Relaxed structures: SrCa4S5

Films of SrCa4S5 were cut with (010), (100) or (110) faces. Each has the bulk's composition, and bare surfaces. Indices refer to the conventional cell of the ordered crystal (C2/m). On the cubic axes of the simpler crystal in which Ca and Sr aren't told apart, (010) is of the type {110}, (100) is of the type {211} and (110) is of the type {321}. The in-plane lattice was held at the bulk's, and all atoms relaxed.

SrCa4S5 (C2/m), relaxed in r2SCAN+D3(BJ):
{"group": "C2/m", "cell": {"a": 13.445, "b": 4.052, "c": 9.936, "beta": 119.49}, "sites": [["Ca", "4i", 0.0989, 0.5, 0.4011], ["Ca", "4i", 0.2003, 0, 0.7966], ["S", "2c", 0, 0, 0.5], ["S", "4i", 0.1048, 0.5, 0.895], ["S", "4i", 0.203, 0, 0.3071], ["Sr", "2a", 0, 0, 0]]}

The (010) surface of SrCa4S5 (C2/m), 8.1 Å film, relaxed in HSE06:
40
Lattice="12.2395 0 0 -2.7267 9.6169 0 0 0 19.0472" pbc="T T F"
S 6.12 0 6.476
S 0.72 1.985 6.451
S 7.579 3.802 6.49
Sr 4.756 4.808 6.473
S 1.934 5.815 6.49
S 8.793 7.632 6.451
Ca 3.4 0.915 6.705
Ca 10.227 2.902 6.733
Ca -0.714 6.715 6.733
Ca 6.113 8.702 6.705
Ca 6.797 1.916 8.338
Ca 2.716 7.701 8.338
Sr 0 0 8.403
S 4.064 2.846 8.445
Ca 1.355 3.866 8.352
Ca 8.157 5.751 8.352
S 5.449 6.771 8.445
S 9.476 0.989 8.518
S -1.363 4.808 8.542
S 0.037 8.628 8.518
S 6.12 0 10.506
S 7.52 3.819 10.529
S 1.993 5.797 10.529
S 0.692 1.963 10.602
Sr 4.756 4.808 10.644
S 8.821 7.654 10.602
Ca 3.401 0.942 10.695
Ca 10.199 2.893 10.709
Ca -0.686 6.724 10.709
Ca 6.112 8.675 10.695
Ca 6.769 1.907 12.314
Ca 1.357 3.894 12.342
Ca 8.156 5.723 12.342
Ca 2.744 7.71 12.314
Sr 0 0 12.575
S 9.417 1.006 12.557
S 4.037 2.824 12.596
S -1.363 4.808 12.571
S 5.476 6.793 12.596
S 0.096 8.611 12.557

The (010) surface of SrCa4S5 (C2/m), 8.1 Å film, relaxed in PBEsol:
40
Lattice="12.1006 0 0 -2.6957 9.5077 0 0 0 19.0472" pbc="T T F"
S 6.05 0 6.511
S 0.717 1.964 6.483
S 7.495 3.759 6.528
Sr 4.702 4.754 6.498
S 1.91 5.749 6.528
S 8.688 7.543 6.483
Ca 3.361 0.9 6.724
Ca 6.044 8.607 6.724
Ca 10.114 2.869 6.754
Ca -0.71 6.639 6.754
Sr 0 0 8.423
Ca 6.717 1.895 8.365
Ca 1.34 3.822 8.38
Ca 8.065 5.686 8.38
Ca 2.688 7.613 8.365
S 9.366 0.981 8.533
S 4.016 2.81 8.46
S 5.388 6.698 8.46
S 0.039 8.527 8.533
S -1.348 4.754 8.557
S 6.05 0 10.49
S 7.437 3.773 10.514
S 1.968 5.735 10.514
S 0.686 1.944 10.587
Sr 4.702 4.754 10.624
S 8.719 7.564 10.587
Ca 3.362 0.932 10.667
Ca 10.086 2.859 10.683
Ca -0.681 6.649 10.683
Ca 6.043 8.575 10.667
Ca 6.689 1.885 12.293
Ca 1.341 3.854 12.323
Ca 8.064 5.654 12.323
Ca 2.716 7.623 12.293
Sr 0 0 12.549
S 9.308 0.995 12.519
S -1.348 4.754 12.536
S 0.096 8.513 12.519
S 3.986 2.789 12.564
S 5.419 6.718 12.564

The (010) surface of SrCa4S5 (C2/m), 8.1 Å film, relaxed in r2SCAN:
40
Lattice="12.2386 -0.0001 0 -2.7266 9.6167 0 0 0 19.0472" pbc="T T F"
S 6.119 0 6.481
S 0.723 1.987 6.453
S 7.581 3.8 6.497
Sr 4.756 4.808 6.461
S 1.931 5.816 6.497
S 8.79 7.629 6.453
Ca 3.399 0.912 6.701
Ca 10.228 2.902 6.729
Ca -0.716 6.715 6.729
Ca 6.113 8.705 6.701
Ca 6.795 1.916 8.345
Ca 2.717 7.701 8.345
Sr 0 0 8.41
S 4.062 2.842 8.446
Ca 1.355 3.866 8.359
Ca 8.157 5.75 8.359
S 5.45 6.775 8.446
S 9.474 0.991 8.52
S -1.363 4.808 8.543
S 0.038 8.626 8.52
S 6.119 0 10.504
S 7.521 3.818 10.527
S 1.991 5.799 10.527
S 0.694 1.966 10.601
Sr 4.756 4.808 10.637
S 8.818 7.65 10.601
Ca 3.401 0.942 10.688
Ca 10.199 2.892 10.702
Ca -0.687 6.724 10.702
Ca 6.111 8.674 10.688
Ca 6.766 1.906 12.318
Ca 1.357 3.896 12.346
Ca 8.155 5.72 12.346
Ca 2.746 7.71 12.318
Sr 0 0 12.586
S 9.413 1.008 12.55
S 4.034 2.821 12.594
S -1.363 4.808 12.566
S 5.479 6.795 12.594
S 0.099 8.609 12.55

The (010) surface of SrCa4S5 (C2/m), 8.1 Å film, relaxed in r2SCAN+D3(BJ):
40
Lattice="12.1648 0.0002 0 -2.7099 9.559 0 0 0 19.0472" pbc="T T F"
S 6.082 0 6.481
S 0.72 1.975 6.452
S 7.537 3.778 6.497
Sr 4.727 4.78 6.459
S 1.918 5.782 6.497
S 8.735 7.584 6.452
Ca 3.379 0.904 6.7
Ca 10.17 2.884 6.729
Ca -0.716 6.675 6.729
Ca 6.076 8.655 6.7
Sr 0 0 8.416
Ca 6.753 1.906 8.354
Ca 1.348 3.843 8.369
Ca 8.107 5.716 8.369
Ca 2.702 7.654 8.354
S 9.416 0.986 8.528
S 4.037 2.825 8.453
S 5.418 6.735 8.453
S 0.039 8.573 8.528
S -1.355 4.779 8.551
S 6.082 0 10.496
S 7.476 3.794 10.519
S 1.979 5.765 10.519
S 0.69 1.955 10.595
Sr 4.727 4.78 10.631
S 8.765 7.604 10.595
Ca 3.379 0.936 10.678
Ca 10.14 2.874 10.693
Ca -0.685 6.685 10.693
Ca 6.076 8.623 10.678
Ca 6.722 1.896 12.318
Ca 1.349 3.876 12.348
Ca 8.106 5.684 12.348
Ca 2.733 7.664 12.318
S 9.355 1.002 12.55
S 0.1 8.557 12.55
Sr 0 0 12.588
S 4.008 2.805 12.595
S -1.355 4.779 12.567
S 5.447 6.754 12.595

The (100) surface of SrCa4S5 (C2/m), 11.6 Å film, relaxed in r2SCAN+D3(BJ):
20
Lattice="9.9356 0 0 0 4.0523 0 0 0 23.5465" pbc="T T F"
S 5.754 2.026 6.52
Ca 9.669 2.026 6.814
S 1.315 0 7.432
Ca 6.64 0 7.932
Sr 3.455 2.026 8.381
S 8.365 2.026 9.086
S 4.948 0 10.04
Ca 0.054 0 10.133
S 1.71 2.026 11.12
Ca 6.593 2.026 11.284
Ca 3.332 0 12.263
S 8.216 0 12.427
Ca 9.872 2.026 13.413
S 4.977 2.026 13.507
S 1.56 0 14.461
Sr 6.471 0 15.165
Ca 3.286 2.026 15.614
S 8.611 2.026 16.115
Ca 0.257 0 16.732
S 4.172 0 17.026

The (110) surface of SrCa4S5 (C2/m), 11.4 Å film, relaxed in HSE06:
30
Lattice="7.0641 0 0 -2.3539 8.8166 0 0 0 23.6747" pbc="T T F"
S 1.357 0.868 6.433
Ca 3.488 5.378 6.802
S 4.68 3.221 7.318
Ca -0.12 7.516 7.529
Sr 5.992 0.782 7.842
S 1.167 5.123 7.969
Ca 2.327 2.402 8.542
S 4.622 6.862 8.752
Ca 5.893 4.367 9.531
S 1.169 8.752 9.529
S 0.092 1.91 10.28
Ca 2.329 6.273 10.349
S 3.505 3.818 11.057
Ca -1.205 8.18 11.127
Sr 4.71 1.258 11.837
S 0.001 5.666 11.837
Ca 1.208 3.152 12.548
S 3.561 7.514 12.618
Ca 4.738 5.059 13.325
S 2.265 0.605 13.394
S 5.898 2.58 14.145
Ca 1.173 6.965 14.143
S 2.445 4.47 14.923
Ca 0.029 0.113 15.133
S -1.165 6.209 15.706
Sr 3.429 1.733 15.832
Ca 0.122 3.815 16.146
S 2.386 8.111 16.356
Ca 3.579 5.954 16.873
S 1 1.647 17.242

The (110) surface of SrCa4S5 (C2/m), 11.4 Å film, relaxed in PBEsol:
30
Lattice="6.9839 0 0 -2.3272 8.7166 0 0 0 23.6747" pbc="T T F"
S 1.354 0.875 6.5
Ca 3.451 5.343 6.841
S 4.635 3.203 7.364
Ca -0.113 7.424 7.566
Sr 5.917 0.772 7.887
S 1.162 5.052 8.023
Ca 2.308 2.39 8.595
S 4.573 6.79 8.796
Ca -1.155 4.323 9.563
S 1.156 8.654 9.551
S 0.09 1.89 10.299
Ca 2.303 6.206 10.368
S 3.462 3.774 11.06
Ca -1.19 8.088 11.129
Sr 4.657 1.243 11.837
S 0.001 5.602 11.837
Ca 1.193 3.116 12.546
S 3.524 7.429 12.614
Ca 4.683 4.997 13.307
S 2.24 0.597 13.376
S 5.83 2.549 14.124
Ca 1.157 6.88 14.112
S 2.413 4.413 14.879
Ca 0.021 0.096 15.079
S -1.159 6.151 15.652
Sr 3.396 1.715 15.788
Ca 0.115 3.779 16.108
S 2.351 8 16.311
Ca 3.535 5.86 16.833
S 0.975 1.611 17.175

The (110) surface of SrCa4S5 (C2/m), 11.4 Å film, relaxed in r2SCAN:
30
Lattice="7.0636 0.0002 0 -2.3535 8.8163 0 0 0 23.6747" pbc="T T F"
S 1.367 0.876 6.437
Ca 3.489 5.387 6.793
S 4.681 3.23 7.32
Ca -0.119 7.512 7.526
Sr 5.985 0.779 7.839
S 1.172 5.117 7.975
Ca 2.329 2.409 8.549
S 4.625 6.863 8.757
Ca 5.895 4.369 9.533
S 1.166 8.751 9.528
S 0.092 1.911 10.28
Ca 2.33 6.275 10.35
S 3.504 3.82 11.055
Ca -1.205 8.18 11.125
Sr 4.71 1.258 11.837
S 0.001 5.666 11.837
Ca 1.208 3.152 12.549
S 3.562 7.512 12.62
Ca 4.737 5.057 13.324
S 2.264 0.604 13.394
S 5.9 2.581 14.147
Ca 1.171 6.963 14.142
S 2.442 4.469 14.917
Ca 0.027 0.106 15.126
S -1.169 6.215 15.699
Sr 3.435 1.736 15.836
Ca 0.122 3.819 16.148
S 2.385 8.101 16.354
Ca 3.578 5.944 16.882
S 0.989 1.639 17.238

The (110) surface of SrCa4S5 (C2/m), 11.4 Å film, relaxed in r2SCAN+D3(BJ):
30
Lattice="7.0213 0.0003 0 -2.3392 8.7629 0 0 0 23.6747" pbc="T T F"
S 1.366 0.88 6.444
Ca 3.47 5.371 6.797
S 4.662 3.221 7.327
Ca -0.114 7.467 7.536
Sr 5.948 0.776 7.849
S 1.166 5.082 7.991
Ca 2.319 2.406 8.566
S 4.598 6.827 8.776
Ca -1.16 4.345 9.545
S 1.16 8.702 9.536
S 0.093 1.9 10.286
Ca 2.316 6.24 10.358
S 3.482 3.796 11.054
Ca -1.197 8.131 11.125
Sr 4.682 1.25 11.837
S 0.001 5.631 11.837
Ca 1.2 3.132 12.55
S 3.542 7.467 12.621
Ca 4.708 5.024 13.317
S 2.25 0.599 13.389
S 5.864 2.561 14.138
Ca 1.163 6.918 14.13
S 2.426 4.436 14.899
Ca 0.023 0.094 15.109
S -1.163 6.181 15.684
Sr 3.415 1.724 15.825
Ca 0.117 3.796 16.138
S 2.362 8.042 16.348
Ca 3.554 5.892 16.878
S 0.976 1.62 17.231
